TaAuCoCd (I-4m2)

TaAuCoCd was derived from TaRhCoZn (I-4m2) by replacing Zn by Cd, then replacing Rh by Au.

Method
PBEsol: plane-wave DFT (VASP), gave the structure
r2SCAN: meta-GGA DFT (VASP), at the PBEsol geometry

Computing times, on virtual CPUs of a shared Intel Xeon server
Method | k-points | One run
PBEsol (VASP) | 11×11×11 | not given
r2SCAN (VASP) | 11×11×11 | not given
PBEsol+DMFT (w2dynamics) | 10×10×10 | 6.8 min on 8 CPUs
One run is the wall time to compute the 4-atom cell from scratch, at fixed geometry with those k-points, plus any analysis of its bands, orbitals and charges, which differs between methods. DMFT's k-points and times are for primitive cells, which can have fewer atoms, and one run covers its bands and all the iterations of its loop.

A machine-learned potential finds that this structure, once disturbed, distorts and gains at least 8 meV per atom. Optical values are for the mean permittivity over polarisations, from direct transitions, broadened by 0.1 eV or more, and lack excitons, local fields and phonons. They have a k-mesh of their own (20×20×20), which can leave them a few per cent off. Free electrons have Gaussian fillings of 0.2 eV here, and an assumed damping of 0.1 eV. In tests on known metals, the reflectance of orange or red light was typically 5 points off, but up to 30 in coloured ones such as copper and gold. In tests on known crystals, the index and extinction at 193 nm were typically 0.1 off, and at times 0.6. The density of states is a broadened average over interpolated bands, and can be 20% or more from the value at the Fermi level itself. Bulk TaAuCoCd (TaAuCoCd) was computed with parallel spins. At its relaxed geometry under PBEsol, the lower of two antiparallel starts ends within 15 meV per magnetic atom, so the true order is left open.

Properties
Property | PBEsol | r2SCAN
Formation energy (eV/atom) | 0.128 | n/a
Spin moment per atom (μB) | 0.27 | 0.33
Volume per atom (Å³) | 15.76 | n/a
Reflectance at 589 nm (%) | 54.5 | 51.1
Refractive index at 589 nm | 3.78 | 3.50
Extinction coefficient at 193 nm | 1.91 | 1.96
Density of states within 0.4 eV of E_F (states/eV per atom) | 0.61 | 0.40

It has no band gap in PBEsol, and the states at the Fermi level are mainly Co d and Ta d. The machine-learned potential SevenNet-l3i5 has no result, as it relaxes the crystal to another structure. Dynamical mean-field theory (PBEsol+DMFT in w2dynamics; U = 7.3 eV and J = 0.88 eV on Co d) describes the paramagnet at 600 K. Such results depend on U and J. The paramagnet is a metal whose quasiparticles are damped, so its mass enhancement is rough. It has a mass enhancement of 2.5 and unscreened d moments of up to 0.9 μB.

Stability
In PBEsol it is unstable against its elements.

Structure
The crystal is tetragonal (I-4m2). Its primitive cell in POSCAR format:
TaAuCoCd
1.0
-2.0782 2.0782 3.6492
2.0782 -2.0782 3.6492
2.0782 2.0782 -3.6492
Co Cd Au Ta
1 1 1 1
Direct
0.25 0.75 0.5
0.5 0.5 0
0.75 0.25 0.5
0 0 0